AgCuGa4 (P4/mmm)

The starting structure is a calculated one from the Alexandria database (agm005927756).

We optimised the atoms and lattice with plane-wave r2SCAN in our DFT code, keeping the symmetry. For comparison we relaxed it with the hybrid HSE06 (our DFT code), PBEsol (our DFT code) and the machine-learned potential MACE-MPA-0.

Computing times, on virtual CPUs of a shared AMD EPYC server
Method | k-points | One run
r2SCAN (our DFT code) | 9×9×6 | 65 s on 1 CPU
r2SCAN (GPAW) | 9×9×6 | not given
PBEsol (our DFT code) | 9×9×6 | 31 s on 1 CPU
rMGGAC (VASP) | 9×9×6 | not given
r2SCAN+D3(BJ) (our DFT code) | 9×9×6 | 26 s on 1 CPU
HSE06 (our DFT code) | 7×7×5 | 29 s on 4 CPUs
MACE-MPA-0 | n/a | under 1 s on 1 CPU
One run is the wall time to compute the 6-atom cell from scratch, at fixed geometry with those k-points, plus any analysis of its bands, orbitals and charges, which differs between methods.

HSE06 tends to make a metal's bands too wide and its moments too large, so a GGA is often nearer to measurement. The density of states is a broadened average over interpolated bands, and can be 20% or more from the value at the Fermi level itself.

data_AgCuGa4
_symmetry_space_group_name_H-M 'P4/mmm'
_symmetry_Int_Tables_number 123
_cell_length_a 4.068
_cell_length_b 4.068
_cell_length_c 6.337
_cell_angle_alpha 90
_cell_angle_beta 90
_cell_angle_gamma 90
loop_
_atom_site_label
_atom_site_fract_x
_atom_site_fract_y
_atom_site_fract_z
Cu1 0 0 0
Ga1 0 0.5 0.224
Ag1 0.5 0.5 0.5

Property | Method and value
Formation energy (eV/atom) | r2SCAN gives −0.018, HSE06 gives −0.013, PBEsol gives −0.051, MACE-MPA-0 gives −0.048
Volume per atom (Å³) | r2SCAN gives 17.48, HSE06 gives 17.98, PBEsol gives 17.29, MACE-MPA-0 gives 18.37
Bulk modulus (GPa) | HSE06 gives 65, PBEsol gives 78, MACE-MPA-0 gives 61
Density of states at E_F (states/eV per atom) | r2SCAN gives 0.27, HSE06 gives 0.25, PBEsol gives 0.29
Highest phonon at Γ (cm⁻¹) | r2SCAN gives 222, HSE06 gives 213, PBEsol gives 220, MACE-MPA-0 gives 182

It has no band gap in r2SCAN. It has none in HSE06 either.

At 0 K, r2SCAN finds no imaginary vibration at the zone centre.